Orthorhombic LaNi4Cu2Al6 from first principles

The starting structure is that of GdCu6Al6 (Immm), with the Cu on one of its sites replaced by Ni, and Gd replaced by La.

Method
VASP relaxed the atoms and the lattice in PBE, with PBE PAW potentials (Al, Ni_pv, Cu, La), a 520 eV cutoff, Gaussian smearing of 0.1 eV and 6×6×6 k-points along the computed cell's own vectors. The spins are collinear and spin–orbit coupling is left out, so no moment has an orbital part. An atom's moment is the part within a sphere round it, so the atoms' moments needn't add up to the cell's.

Computing times, on virtual CPUs of a shared server
Method | k-points | Work | Runs | Total CPU time
PBE (VASP) | 6×6×6 | 1 cell of 13 atoms, relaxed | 6 | 3.7 h
A total includes any relaxation, mostly from another method's geometry, and further runs for band edges, spin states, other properties or references, whose cells and meshes can differ.

The PBE formation energy is against the pure elements, each relaxed by the same method, and has no fitted corrections. In a test on known compounds, such values lay typically 0.05 eV per atom from measured enthalpies, and over 0.18 in one case of ten. It doesn't show whether the crystal is stable against other compounds.

Results
Net spin moment of the 13-atom cell: PBE gives 0.00 μB
Formation energy: PBE gives −0.471 eV/atom
Volume: PBE gives 14.48 Å³ per atom

In PBE the state given has no atom with a moment of 0.1 μB or more, and no gap or one of under 0.1 eV. Its spins started with sizes of 1.5 μB on Ni. The crystal was first relaxed from a start with parallel spins, and two other patterns of signs were then tried at that geometry. Both ended with much the same moments as the first. An order that wasn't tried may lie lower. The relaxation kept the symmetry of the atoms and their starting spins. Any distortions of under 0.02 Å were then averaged out.

Structure
The crystal is orthorhombic, Immm (No. 71), with a = 4.991 Å, b = 8.550 Å, c = 8.819 Å. These and the sites are of the conventional cell, and the computed one has 13 atoms.

Element | Site | Position | Spin moment in PBE (μB)
Al | 4i | 0, 0, 0.3476 | 0.00
Al | 4g | 0, 0.3456, 0 | 0.00
Al | 4j | 1/2, 0, 0.2128 | 0.00
Ni | 8k | 1/4, 1/4, 1/4 | 0.00
Cu | 4h | 1/2, 0.2328, 0 | 0.00
La | 2a | 0, 0, 0 | 0.00